Computed properties of InAuPtSn (P3m1)

InAuPtSn was built from InAuPdSn (P3m1; itself made from PdAuSn2 by substitution) by replacing Pd by Pt.

How was it computed?
We optimised the atoms and lattice with plane-wave PBEsol, keeping the symmetry. For comparison we relaxed it with the machine-learned potential PET-MAD-S 1.6.

Computing times, on virtual CPUs of a shared Intel Xeon (Granite Rapids) server
Method | k-points | One run
PBEsol | 10×10×7 | 60 s on 1 CPU
r2SCAN | 10×10×7 | 2.3 min on 1 CPU
PET-MAD-S 1.6 | n/a | under 1 s on 1 CPU
One run is the wall time to compute the 4-atom cell from scratch, at fixed geometry with those k-points, plus any analysis of its bands, orbitals and charges, which differs between methods.

The plasma energy is the unscreened one, from the bands' slopes on the Fermi surface, which was sampled on a fine grid of its own, and not on the k-mesh. It is not the plasmon's energy, which is shifted by transitions between bands. Among metals that have been measured, Drude fits to optical data mostly come within 10% of such values for simple and noble metals. They are up to about 40% lower for transition metals and their compounds, and lower still for strongly correlated ones. The mean over directions is a root mean square, and can be far from the value in any one direction: here the values in the basal plane and along c differ by a factor of up to 1.6. Spin-orbit coupling can matter with Au and Pt: in tests on metals with 5d elements, it lowered the plasma energy by 5% typically and 17% at most. The resistivity is only the part that phonons cause in a perfect, ordered crystal, by the Boltzmann equation with harmonic phonons and no thermal expansion. In tests, half of 39 compounds measured 1.2 to 2 times PBEsol's, in part from their defects. A third measured more, carbides often several times as much, and a few somewhat less. Spin-orbit coupling is left out, and can matter with Au or Pt: in tests with Ta, W, Re, Ir and Pt, leaving it out put the resistivity 4 to 36% low. The mean over directions is the inverse of the mean conductivity, and is near a polycrystal's value.

Where are the atoms?
The crystal is trigonal (P3m1). Its primitive cell in JSON:
{"lattice_angstrom": [[4.2292, 0.0, 0.0], [-2.1146, 3.6626, 0.0], [0.0, 0.0, 5.419]], "species": ["Pt", "In", "Sn", "Au"], "fractional": [[0.0, 0.0, 0.9976], [0.3333, 0.6667, 0.2331], [0.6667, 0.3333, 0.7718], [0.0, 0.0, 0.4975]]}

What does the calculation predict?
Method | Formation energy (eV/atom) | Volume per atom (Å³) | Resistivity from phonons at 300 K (mean over directions), in μΩ cm | Drude plasma energy (mean over directions), in eV
PBEsol | −0.392 | 20.98 | 10.2 | 7.04
PET-MAD-S 1.6 | −0.424 | 21.48 | n/a | n/a

It has no band gap in PBEsol.

What is known of its stability?
At 0 K, PBEsol finds no imaginary vibration in a supercell of 72 atoms.